Monoclinic InNbP2Cl2 from first principles

InNbP2Cl2 was derived from InNbP2Br2 (P2/m; itself made from HfSe2 by substitution) by replacing Br by Cl.

How was it computed?
The geometry is from PBE+D3(BJ) (VASP, 450 eV cutoff) under symmetry constraints.

Computing times, on virtual CPUs of a shared server
Method | k-points | One run
PBE+D3(BJ) (VASP) | 6×10×5 | 2.7 min on 1 CPU
One run is the wall time to compute the 6-atom cell from scratch, at fixed geometry with those k-points, plus any analysis of its bands, orbitals and charges, which differs between methods.

The cell's proportions changed by 22% as it relaxed. A machine-learned potential finds that this structure, once disturbed, distorts and gains at least 144 meV per atom. The density of states is a broadened average over interpolated bands, and can be 20% or more from the value at the Fermi level itself. In a related crystal, the density of states at E_F still moved on a denser k-mesh. The formation energy's elemental references include orthorhombic P.

Where are the atoms?
The crystal is monoclinic (P2/m). Its primitive cell in fractional coordinates:
a, b, c = 5.964, 3.202, 6.934 Å; α, β, γ = 90°, 94.04°, 90°
P 0.7504 0 0.6947
P 0.2496 0 0.3053
Cl 0.2699 0.5 0.8602
Cl 0.7301 0.5 0.1398
Nb 0 0 0
In 0 0.5 0.5

What does the calculation predict?
Method | Formation energy (eV/atom) | Volume per atom (Å³) | Density of states at E_F (states/eV per atom)
PBE+D3(BJ) | −0.296 | 22.01 | 0.53

It has no band gap in PBE+D3(BJ), and the states at the Fermi level are mainly Nb d and P p. Local-orbital vdW-DF-C09 in the program SIESTA disagrees on the formation energy, giving −0.452 eV/atom.